Relaxed structures: NbSn2

The amount of Sb in NbSn2 was varied, by putting it in place of one Sn atom (site 2 of 2) in cells of 36 and 12 atoms. In each cell the atoms and the lattice relaxed.

Sb substituting for Sn (site 2 of 2) in NbSn2 (Fddd), 4.17% Sb, relaxed in PBEsol:
36
Lattice="8.4323 -4.9132 0 -8.4234 -4.8977 0 0.0045 -4.9055 -9.5304" pbc="T T T"
Sn 0 -13.061 -9.528
Sn -2.787 -11.464 -9.528
Sn -2.787 -8.147 -9.528
Sn -0.008 -6.566 -9.528
Sn -5.61 -9.806 -7.955
Sn 0.005 -9.817 -7.962
Sn 5.631 -9.81 -7.962
Nb 1.412 -12.267 -7.179
Nb -1.398 -7.357 -7.176
Nb 4.224 -7.36 -7.179
Nb -2.797 -9.807 -7.113
Nb 2.818 -9.814 -7.12
Nb 0.001 -4.907 -7.113
Sn -4.208 -7.354 -6.343
Sn 1.413 -7.36 -6.343
Sn 7.03 -7.365 -6.282
Sn 1.42 -10.596 -4.765
Sn -1.401 -9.003 -4.767
Sn 4.216 -9.031 -4.765
Sn -1.395 -5.711 -4.767
Sn 4.215 -5.693 -4.768
Sn 1.413 -4.123 -4.768
Sb 7.03 -7.365 -3.322
Sn 1.42 -7.373 -3.177
Sn -4.216 -7.341 -3.177
Nb -0.016 -9.825 -2.417
Nb -1.398 -7.357 -2.35
Nb 4.251 -7.353 -2.353
Nb -2.78 -4.888 -2.417
Nb 2.814 -4.908 -2.413
Nb 1.376 -2.463 -2.353
Sn -5.614 -4.9 -1.591
Sn 0.018 -4.928 -1.534
Sn 5.61 -4.888 -1.534
Sn 2.819 -6.573 -0.003
Sn 2.809 -3.243 -0.003

Sb substituting for Sn (site 2 of 2) in NbSn2 (Fddd), 12.5% Sb, relaxed in PBEsol:
12
Lattice="5.5779 -0.0118 0 -2.7789 -4.9028 0 -2.7889 0.0059 -9.5657" pbc="T T T"
Sn 0.008 -3.251 -9.562
Sn -2.787 -1.652 -9.562
Sn 0 0 -7.989
Nb 1.399 -2.457 -7.198
Nb 2.789 -0.006 -7.14
Sn -1.389 -2.451 -6.302
Sn 1.396 -4.114 -4.788
Sn 1.403 -0.801 -4.788
Sb -1.389 -2.451 -3.327
Nb 1.399 -2.457 -2.363
Nb 0 0 -2.425
Sn 2.789 -0.006 -1.517
